B2NP (Pmn21)

The starting structure is that of BN (P6_3mc), with 1/2 of the N replaced by P in one ordered arrangement.

VASP relaxed the cell in r2SCAN, with PBE PAW potentials (B, N, P), a 520 eV cutoff, Gaussian smearing of 0.1 eV. That geometry also served for the hybrid HSE06 (VASP). A copy was also relaxed with PBEsol (Quantum ESPRESSO).

Computing times, on virtual CPUs of a shared Intel Xeon server
Method | k-points | One run
r2SCAN (VASP) | 14×8×9 | not given
r2SCAN (GPAW) | 14×8×9 | 3.7 min on 8 CPUs
PBEsol (Quantum ESPRESSO) | 14×8×9 | not given
OFR2 (VASP) | 14×8×9 | not given
MS2 (GPAW) | 14×8×9 | 3.8 min on 6 CPUs
HSE06 (VASP) | 14×8×8 | not given
RPA@r2SCAN (VASP) | n/a | not given
One run is the wall time to compute the 8-atom cell from scratch, at fixed geometry with those k-points, plus any analysis of its bands, orbitals and charges, which differs between methods. HSE06 (VASP) takes its exact exchange from every second k-point along each axis. The RPA's time for a cell covers about twenty starts of its program, on the primitive cell and several k-meshes, which count as one run.

The formation energy's elemental references include orthorhombic P. The hardness isn't simulated, but is estimated as 0.151 times the shear modulus, by Teter's empirical rule. In tests on known covalent crystals, that was typically within 20% of the measured hardness, and at times 50% off. It leaves out the hardening of real samples by alloying, dopants and other defects.

Property | Method and value
Band gap (eV) | r2SCAN gives 0.59, HSE06 gives 1.22, PBEsol gives 0.18
Formation energy (eV/atom) | r2SCAN gives −0.388, PBEsol gives −0.415
Volume per atom (Å³) | r2SCAN gives 8.65, PBEsol gives 8.55
Bulk modulus (GPa) | PBEsol gives 228
Vickers hardness estimate (GPa) | PBEsol gives 30.9
Harmonic-mean electron mass (m_e) | r2SCAN gives 0.612

In r2SCAN the gap is indirect; the valence edge is mainly B p and P p. The tight-binding model GFN1-xTB disagrees on the band gap, giving 1.96 eV.

At 0 K, PBEsol finds no imaginary vibration at the zone centre. The RPA's numerical error is about 5 meV per atom in a crystal with a clear gap and 15 in one without, or at times three times that, so it doesn't resolve smaller differences. In RPA@r2SCAN (VASP), at the r2SCAN geometry, this crystal's formation energy from the elements is −0.383 eV/atom.

data_B2NP
_symmetry_space_group_name_H-M 'Pmn21'
_symmetry_Int_Tables_number 31
_cell_length_a 2.88
_cell_length_b 5.065
_cell_length_c 4.743
_cell_angle_alpha 90
_cell_angle_beta 90
_cell_angle_gamma 90
loop_
_atom_site_label
_atom_site_fract_x
_atom_site_fract_y
_atom_site_fract_z
B1 0 0.0654 0.5245
B2 0 0.3641 0.9757
N1 0 0.0644 0.8814
P1 0 0.4235 0.3683